Orthorhombic Hf3WO8 from first principles

Hf3WO8 was built from IrO2 (P42/mnm) by replacing 25% of the Ir by W in an ordered pattern, then replacing Ir by Hf.

How was it computed?
We optimised the atoms and lattice with plane-wave r2SCAN in our DFT code, keeping the symmetry. We then ran PBEsol+SOC (VASP) on the result. For comparison we relaxed it with PBEsol (our DFT code) and the machine-learned potential SevenNet-l3i5.

Computing times, on virtual CPUs of a shared AMD EPYC server
Method | k-points | One run
r2SCAN (our DFT code) | 7×7×7 | 79 s on 1 CPU
r2SCAN (VASP) | 7×7×7 | not given
PBEsol (our DFT code) | 7×7×7 | 43 s on 1 CPU
PBEsol+SOC (VASP) | 7×7×7 | not given
MS-B86bl (VASP) | 7×7×7 | not given
r2SCAN+D3(BJ)-ATM (our DFT code) | 7×7×7 | 45 s on 1 CPU
HSE06 (our DFT code) | 7×7×7 | 68 s on 8 CPUs
HSE12 (our DFT code) | 7×7×7 | 60 s on 8 CPUs
SevenNet-l3i5 | n/a | under 1 s on 1 CPU
One run is the wall time to compute the 12-atom cell from scratch, at fixed geometry with those k-points, plus any analysis of its bands, orbitals and charges, which differs between methods.

The density of states is a broadened average over interpolated bands, and can be 20% or more from the value at the Fermi level itself.

Where are the atoms?
data_Hf3WO8
_symmetry_space_group_name_H-M 'Immm'
_symmetry_Int_Tables_number 71
_cell_length_a 6.346
_cell_length_b 6.774
_cell_length_c 6.845
_cell_angle_alpha 90
_cell_angle_beta 90
_cell_angle_gamma 90
loop_
_atom_site_label
_atom_site_fract_x
_atom_site_fract_y
_atom_site_fract_z
O1 0 0.2959 0
O2 0 0.1958 0.5
O3 0.2431 0 0.1959
W1 0 0 0
Hf1 0.5 0 0
Hf2 0.2483 0 0.5

What does the calculation predict?
Formation energy (eV/atom): r2SCAN gives −3.188, PBEsol gives −2.992
Volume per atom (Å³): r2SCAN gives 12.26, PBEsol gives 12.17, SevenNet-l3i5 gives 12.70
Bulk modulus (GPa): PBEsol gives 235, SevenNet-l3i5 gives 198
Density of states within 0.4 eV of E_F (states/eV per atom): r2SCAN gives 0.51, PBEsol gives 0.49, PBEsol+SOC gives 0.44
Shear modulus (GPa): PBEsol gives 83, SevenNet-l3i5 gives 67
Debye temperature from elasticity (K): PBEsol gives 427, SevenNet-l3i5 gives 387

It has no band gap in r2SCAN, and the states at the Fermi level are mainly W d.

What is known of its stability?
At 0 K, r2SCAN finds no imaginary vibration at the zone centre.